Crystal record: Ir3Al5 (Cmm2)

This crystal was derived from Ir3Co5 (Cmm2; itself made from Co by substitution) by replacing Co by Ni, then replacing Ni by Al.

GPAW relaxed the cell in PBEsol, with GPAW's PBE PAW data sets, plane waves to 600 eV, Gaussian smearing of 0.1 eV. A copy was also relaxed with the machine-learned potential PET-OMat-S.

Computing times, on virtual CPUs of a shared server
Method | k-points | One run
PBEsol (GPAW) | 9×9×7 | 96 s on 6 CPUs
r2SCAN (VASP) | 9×9×7 | not given
PET-OMat-S | n/a | under 1 s on 1 CPU
One run is the wall time to compute the 8-atom cell from scratch, at fixed geometry with those k-points, plus any analysis of its bands, orbitals and charges, which differs between methods.

A machine-learned potential finds that this structure, once disturbed, distorts and gains at least 7 meV per atom. The density of states is a broadened average over interpolated bands, and can be 20% or more from the value at the Fermi level itself.

Property | Method and value
Formation energy (eV/atom) | PBEsol gives −0.566, PET-OMat-S gives −0.616
Volume per atom (Å³) | PBEsol gives 14.25, PET-OMat-S gives 14.56
Density of states within 0.4 eV of E_F (states/eV per atom) | PBEsol gives 0.43

It has no band gap in PBEsol, and the states at the Fermi level are mainly Ir d.

At 0 K, PET-OMat-S finds it unstable, with imaginary vibration at the zone centre (down to 43i cm⁻¹).

The crystal is orthorhombic (Cmm2). Its primitive cell in extended XYZ format, in Å:
8
Lattice="2.8606 -3.6832 0 2.8606 3.6832 0 0 0 5.4094" pbc="T T T"
Al 2.861 0 4.171
Al 1.43 1.842 2.76
Al 1.43 -1.842 2.76
Al 0 0 1.169
Al 2.861 0 1.315
Ir 1.43 1.842 0.137
Ir 1.43 -1.842 0.137
Ir 0 0 3.779